Li3Cl2F (I4/mmm)

Li3Cl2F was built from AgF (Fm-3m) by replacing 66.7% of the F by Cl in an ordered pattern, then replacing Ag by Li.

VASP relaxed the cell in PBEsol, with PBE PAW potentials (Li_sv, F, Cl), a 520 eV cutoff, Gaussian smearing of 0.02 eV. That geometry also served for G0W0@PBE (VASP). A copy was also relaxed with the machine-learned potential SevenNet-0+D3(BJ).

Computing times, on virtual CPUs of a shared server
Method | k-points | One run
PBEsol (VASP) | 6×6×6 | not given
MS2 (GPAW) | 6×6×6 | 5.1 min on 2 CPUs
HSE06@PBE (GPAW) | 3×3×3 | 68 s on 1 CPU
G0W0@PBE (VASP) | 3×3×3 | not given
SevenNet-0+D3(BJ) | n/a | under 1 s on 1 CPU
One run is the wall time to compute the 6-atom cell from scratch, at fixed geometry with those k-points, plus any analysis of its bands, orbitals and charges, which differs between methods.

A machine-learned potential finds that this structure, once disturbed, distorts and gains at least 71 meV per atom. The G0W0@PBE gap is rough, as its k-mesh is coarse.

The crystal is tetragonal (I4/mmm). Its primitive cell in POSCAR format:
Li3Cl2F
1.0
0 -2.4216 -2.4216
0 -2.4216 2.4216
-7.2548 0 2.4216
Cl F Li
2 1 3
Direct
0.8247 0.1753 0.6495
0.5086 0.4914 0.0172
0.1667 0.8333 0.3333
0.034 0.966 0.0679
0.2994 0.7006 0.5987
0.6667 0.3333 0.3333

At 0 K, PBEsol finds it unstable, with imaginary vibration at the zone centre (down to 224i cm⁻¹).

Property | Method and value
Band gap (eV) | PBEsol gives 6.05, G0W0@PBE gives 9.13
Formation energy (eV/atom) | PBEsol gives −2.155, SevenNet-0+D3(BJ) gives −2.257
Volume per atom (Å³) | PBEsol gives 14.18, SevenNet-0+D3(BJ) gives 13.88
Bulk modulus (GPa) | PBEsol gives 29, SevenNet-0+D3(BJ) gives 34
Harmonic-mean electron mass (m_e) | PBEsol gives 0.550
Long-wavelength refractive index | PBEsol gives 1.65

In PBEsol the gap is indirect; the valence edge is mainly Cl p; the conduction edge is mainly Cl s and Li s.